SrLaAu3 (Cmcm)

The starting structure is a calculated one from the Alexandria database (agm005896093).

Structure relaxed by r2SCAN in our DFT code. Also run on that structure: the hybrid HSEsol (our DFT code). Relaxed separately: PBEsol (our DFT code) and the machine-learned potential PET-MAD-S 1.6.

Computing times, on virtual CPUs of a shared AMD EPYC server
Method | k-points | One run
r2SCAN (our DFT code) | 8×7×8 | 91 s on 2 CPUs
r2SCAN (VASP) | 8×7×8 | not given
PBEsol (our DFT code) | 8×7×8 | 1.9 min on 1 CPU
r2SCAN+rVV10 (our DFT code) | 8×7×8 | 56 s on 2 CPUs
HSE06 (our DFT code) | 8×7×8 | 80 s on 16 CPUs
HSEsol (our DFT code) | 8×7×8 | 61 s on 16 CPUs
PET-MAD-S 1.6 | n/a | under 1 s on 1 CPU
One run is the wall time to compute the 10-atom cell from scratch, at fixed geometry with those k-points, plus any analysis of its bands, orbitals and charges, which differs between methods.

HSEsol tends to make a metal's bands too wide and its moments too large, so a GGA is often nearer to measurement. HSEsol is HSE06's screened hybrid on PBEsol in place of PBE. The density of states is a broadened average over interpolated bands, and can be 20% or more from the value at the Fermi level itself.

{"space_group": "Cmcm (No. 63)", "abc_angstrom": [4.039, 28.887, 4.603], "angles": [90, 90, 90], "sites": [["Sr", "4c", 0, 0.0707, 0.75], ["La", "4c", 0, 0.2013, 0.25], ["Au", "4c", 0, 0.6205, 0.25], ["Au", "4c", 0, 0.5259, 0.25], ["Au", "4c", 0, 0.3144, 0.25]]}

Property | r2SCAN | PBEsol | PET-MAD-S 1.6 | HSEsol
Formation energy (eV/atom) | −0.850 | −0.731 | −0.835 | n/a
Volume per atom (Å³) | 26.85 | 25.83 | 26.81 | n/a
Bulk modulus (GPa) | n/a | 64 | 57 | n/a
Density of states at E_F (states/eV per atom) | 0.51 | 0.52 | n/a | 0.44
Shear modulus (GPa) | n/a | 21 | 20 | n/a
Debye temperature from elasticity (K) | n/a | 159 | 156 | n/a
Highest phonon at Γ (cm⁻¹) | n/a | 140 | 136 | n/a

It has no band gap in r2SCAN. It has none in HSE06 or HSEsol either.

At 0 K, PBEsol finds no imaginary vibration at the zone centre.